Relaxed structures: LaMnSi

Films of LaMnSi with (100) faces were cut to different thicknesses. Each has the bulk's composition, and bare surfaces. Indices refer to the conventional cell of the ordered crystal (P4/nmm). The in-plane lattice was held at the bulk's, and all atoms relaxed.

LaMnSi (P4/nmm), spin-polarized, relaxed in PBEsol (Quantum ESPRESSO):
{"group": "P4/nmm", "origin": 2, "cell": {"a": 3.979, "c": 7.507}, "sites": [["La", "2c", 0.25, 0.25, 0.3238], ["Mn", "2a", 0.25, 0.75, 0], ["Si", "2c", 0.25, 0.25, 0.8247]]}

The (100) surface of LaMnSi (P4/nmm), 4.0 Å film, spin-polarized, relaxed in PBEsol (Quantum ESPRESSO):
6
Lattice="3.9785 0 0 0 7.5082 0 0 0 14.9958" pbc="T T F"
La 1.989 5.067 6.379
Si 1.989 1.558 6.667
Mn 0 0.292 6.807
Mn 1.989 7.216 8.189
Si 0 5.95 8.328
La 0 2.441 8.617

The (100) surface of LaMnSi (P4/nmm), 6.0 Å film, spin-polarized, relaxed in PBEsol (Quantum ESPRESSO):
9
Lattice="3.9785 0 0 0 7.5082 0 0 0 16.9916" pbc="T T F"
La 1.989 5.499 6.259
Si 1.989 1.147 6.578
Mn 0 0.068 7.107
La 0 2.57 8.496
Si 0 5.686 8.496
Mn 1.989 7.237 8.496
Mn 0 0.068 9.885
Si 1.989 1.147 10.413
La 1.989 5.499 10.733

The (100) surface of LaMnSi (P4/nmm), 8.0 Å film, spin-polarized, relaxed in PBEsol (Quantum ESPRESSO):
12
Lattice="3.9785 0 0 0 7.5082 0 0 0 18.9875" pbc="T T F"
La 1.989 5.647 6.473
Si 1.989 1.057 6.635
Mn 0 0.103 7.358
La 0 2.654 8.167
Si 0 5.79 8.754
Mn 1.989 7.358 8.8
Mn 0 0.15 10.187
Si 1.989 1.719 10.234
La 1.989 4.854 10.821
Mn 1.989 7.405 11.629
Si 0 6.451 12.353
La 0 1.861 12.515

The (100) surface of LaMnSi (P4/nmm), 10.0 Å film, spin-polarized, relaxed in PBEsol (Quantum ESPRESSO):
15
Lattice="3.9785 0 0 0 7.5082 0 0 0 20.9833" pbc="T T F"
La 1.989 5.665 6.373
Si 1.989 1.135 6.584
Mn 0 0.115 7.125
La 0 2.505 8.365
Si 0 5.917 8.681
Mn 1.989 7.347 8.74
Si 1.989 1.398 10.492
La 1.989 4.711 10.492
Mn 0 7.476 10.492
Mn 1.989 7.347 12.243
Si 0 5.917 12.302
La 0 2.505 12.618
Mn 0 0.115 13.858
Si 1.989 1.135 14.399
La 1.989 5.665 14.611
